Relaxed structures: HfPdNiGa

In HfPdNiGa, every Ni atom was replaced by Mn, Fe, Co or Ru. Each began in the structure of HfPdNiGa, and the atoms and the lattice relaxed within its symmetry.

HfPdNiGa (F-43m), relaxed in PBEsol (our DFT code):
{"group": "F-43m", "cell": {"a": 6.19}, "sites": [["Ga", "4b", 0, 0, 0.5], ["Hf", "4a", 0, 0, 0], ["Ni", "4c", 0.25, 0.25, 0.25], ["Pd", "4d", 0.25, 0.25, 0.75]]}

HfPdNiGa (F-43m), relaxed in rMS-RPBEl (VASP):
{"group": "F-43m", "cell": {"a": 6.218}, "sites": [["Ga", "4b", 0, 0, 0.5], ["Hf", "4a", 0, 0, 0], ["Ni", "4c", 0.25, 0.25, 0.25], ["Pd", "4d", 0.25, 0.25, 0.75]]}

HfPdNiGa (F-43m), relaxed in HSE06 (our DFT code):
{"group": "F-43m", "cell": {"a": 6.232}, "sites": [["Ga", "4b", 0, 0, 0.5], ["Hf", "4a", 0, 0, 0], ["Ni", "4c", 0.25, 0.25, 0.25], ["Pd", "4d", 0.25, 0.25, 0.75]]}

HfPdMnGa (F-43m), relaxed in PBEsol (our DFT code):
{"group": "F-43m", "cell": {"a": 6.167}, "sites": [["Ga", "4b", 0, 0, 0.5], ["Hf", "4a", 0, 0, 0], ["Mn", "4c", 0.25, 0.25, 0.25], ["Pd", "4d", 0.25, 0.25, 0.75]]}

HfPdMnGa (F-43m), relaxed in rMS-RPBEl (VASP):
{"group": "F-43m", "cell": {"a": 6.203}, "sites": [["Ga", "4b", 0, 0, 0.5], ["Hf", "4a", 0, 0, 0], ["Mn", "4c", 0.25, 0.25, 0.25], ["Pd", "4d", 0.25, 0.25, 0.75]]}

HfPdMnGa (F-43m), relaxed in HSE06 (our DFT code):
{"group": "F-43m", "cell": {"a": 6.224}, "sites": [["Ga", "4b", 0, 0, 0.5], ["Hf", "4a", 0, 0, 0], ["Mn", "4c", 0.25, 0.25, 0.25], ["Pd", "4d", 0.25, 0.25, 0.75]]}

HfPdFeGa (F-43m), spin-polarized, not the ground state, relaxed in PBEsol (our DFT code):
{"group": "F-43m", "cell": {"a": 6.166}, "sites": [["Fe", "4c", 0.25, 0.25, 0.25], ["Ga", "4b", 0, 0, 0.5], ["Hf", "4a", 0, 0, 0], ["Pd", "4d", 0.25, 0.25, 0.75]]}

HfPdFeGa (F-43m), spin-polarized, not the ground state, relaxed in rMS-RPBEl (VASP):
{"group": "F-43m", "cell": {"a": 6.216}, "sites": [["Fe", "4c", 0.25, 0.25, 0.25], ["Ga", "4b", 0, 0, 0.5], ["Hf", "4a", 0, 0, 0], ["Pd", "4d", 0.25, 0.25, 0.75]]}

HfPdFeGa (F-43m), spin-polarized, not the ground state, relaxed in HSE06 (our DFT code):
{"group": "F-43m", "cell": {"a": 6.289}, "sites": [["Fe", "4c", 0.25, 0.25, 0.25], ["Ga", "4b", 0, 0, 0.5], ["Hf", "4a", 0, 0, 0], ["Pd", "4d", 0.25, 0.25, 0.75]]}

HfPdCoGa (F-43m), spin-polarized, relaxed in PBEsol (our DFT code):
{"group": "F-43m", "cell": {"a": 6.162}, "sites": [["Co", "4c", 0.25, 0.25, 0.25], ["Ga", "4b", 0, 0, 0.5], ["Hf", "4a", 0, 0, 0], ["Pd", "4d", 0.25, 0.25, 0.75]]}

HfPdCoGa (F-43m), spin-polarized, relaxed in rMS-RPBEl (VASP):
{"group": "F-43m", "cell": {"a": 6.237}, "sites": [["Co", "4c", 0.25, 0.25, 0.25], ["Ga", "4b", 0, 0, 0.5], ["Hf", "4a", 0, 0, 0], ["Pd", "4d", 0.25, 0.25, 0.75]]}

HfPdCoGa (F-43m), spin-polarized, relaxed in HSE06 (our DFT code):
{"group": "F-43m", "cell": {"a": 6.274}, "sites": [["Co", "4c", 0.25, 0.25, 0.25], ["Ga", "4b", 0, 0, 0.5], ["Hf", "4a", 0, 0, 0], ["Pd", "4d", 0.25, 0.25, 0.75]]}

HfPdRuGa (F-43m), unstable to distortion according to a learned potential, relaxed in PBEsol (our DFT code):
{"group": "F-43m", "cell": {"a": 6.269}, "sites": [["Ga", "4b", 0, 0, 0.5], ["Hf", "4a", 0, 0, 0], ["Pd", "4d", 0.25, 0.25, 0.75], ["Ru", "4c", 0.25, 0.25, 0.25]]}

HfPdRuGa (F-43m), unstable to distortion according to a learned potential, relaxed in rMS-RPBEl (VASP):
{"group": "F-43m", "cell": {"a": 6.294}, "sites": [["Ga", "4b", 0, 0, 0.5], ["Hf", "4a", 0, 0, 0], ["Pd", "4d", 0.25, 0.25, 0.75], ["Ru", "4c", 0.25, 0.25, 0.25]]}

HfPdRuGa (F-43m), unstable to distortion according to a learned potential, relaxed in HSE06 (our DFT code):
{"group": "F-43m", "cell": {"a": 6.302}, "sites": [["Ga", "4b", 0, 0, 0.5], ["Hf", "4a", 0, 0, 0], ["Pd", "4d", 0.25, 0.25, 0.75], ["Ru", "4c", 0.25, 0.25, 0.25]]}

HfPdRuGa (F-43m), held on the lattice of HfPdNiGa, relaxed in r2SCAN (our DFT code):
{"group": "F-43m", "cell": {"a": 6.218}, "sites": [["Ga", "4b", 0, 0, 0.5], ["Hf", "4a", 0, 0, 0], ["Pd", "4d", 0.25, 0.25, 0.75], ["Ru", "4c", 0.25, 0.25, 0.25]]}

HfPdRuGa (F-43m), held on the lattice of HfPdNiGa, relaxed in PBEsol (our DFT code):
{"group": "F-43m", "cell": {"a": 6.19}, "sites": [["Ga", "4b", 0, 0, 0.5], ["Hf", "4a", 0, 0, 0], ["Pd", "4d", 0.25, 0.25, 0.75], ["Ru", "4c", 0.25, 0.25, 0.25]]}

HfPdRuGa (F-43m), held on the lattice of HfPdNiGa, relaxed in rMS-RPBEl (VASP):
{"group": "F-43m", "cell": {"a": 6.218}, "sites": [["Ga", "4b", 0, 0, 0.5], ["Hf", "4a", 0, 0, 0], ["Pd", "4d", 0.25, 0.25, 0.75], ["Ru", "4c", 0.25, 0.25, 0.25]]}

HfPdRuGa (F-43m), held on the lattice of HfPdNiGa, relaxed in HSE06 (our DFT code):
{"group": "F-43m", "cell": {"a": 6.232}, "sites": [["Ga", "4b", 0, 0, 0.5], ["Hf", "4a", 0, 0, 0], ["Pd", "4d", 0.25, 0.25, 0.75], ["Ru", "4c", 0.25, 0.25, 0.25]]}
